Relaxed structures: MoFe2Al

In MoFe2Al, every Mo atom was replaced by Cr, Nb, Ta or W. Each began in the structure of MoFe2Al, and the atoms and the lattice relaxed within its symmetry.

MoFe2Al (I4/mmm), spin-polarized, relaxed in optB86b-vdW (VASP):
{"group": "I4/mmm", "cell": {"a": 4.162, "c": 5.715}, "sites": [["Al", "2a", 0, 0, 0], ["Fe", "4d", 0, 0.5, 0.25], ["Mo", "2b", 0, 0, 0.5]]}

MoFe2Al (started in I4/mmm), spin-polarized, relaxed in LAK (VASP) (doubtful: it relaxed to a cell whose proportions differ from the given one's by over 8%):
{"group": "P4/nmm", "origin": 2, "cell": {"a": 4.223, "c": 6.272}, "sites": [["Al", "2c", 0.25, 0.25, 0.2499], ["Fe", "2a", 0.25, 0.75, 0], ["Fe", "2b", 0.25, 0.75, 0.5], ["Mo", "2c", 0.25, 0.25, 0.7499]]}

NbFe2Al (Fm-3m), relaxed in optB86b-vdW (VASP):
{"group": "Fm-3m", "cell": {"a": 5.893}, "sites": [["Al", "4a", 0, 0, 0], ["Fe", "8c", 0.25, 0.25, 0.25], ["Nb", "4b", 0, 0, 0.5]]}

NbFe2Al (started in Fm-3m), relaxed in LAK (VASP):
{"group": "I4/mmm", "cell": {"a": 4.202, "c": 5.952}, "sites": [["Al", "2a", 0, 0, 0], ["Fe", "4d", 0, 0.5, 0.25], ["Nb", "2b", 0, 0, 0.5]]}

TaFe2Al (started in Fm-3m), relaxed in optB86b-vdW (VASP):
{"group": "I4/mmm", "cell": {"a": 4.156, "c": 5.876}, "sites": [["Al", "2a", 0, 0, 0], ["Fe", "4d", 0, 0.5, 0.25], ["Ta", "2b", 0, 0, 0.5]]}

TaFe2Al (started in Fm-3m), relaxed in LAK (VASP):
{"group": "I4/mmm", "cell": {"a": 4.196, "c": 5.939}, "sites": [["Al", "2a", 0, 0, 0], ["Fe", "4d", 0, 0.5, 0.25], ["Ta", "2b", 0, 0, 0.5]]}

WFe2Al (I4/mmm), spin-polarized, relaxed in optB86b-vdW (VASP):
{"group": "I4/mmm", "cell": {"a": 4.163, "c": 5.713}, "sites": [["Al", "2a", 0, 0, 0], ["Fe", "4d", 0, 0.5, 0.25], ["W", "2b", 0, 0, 0.5]]}
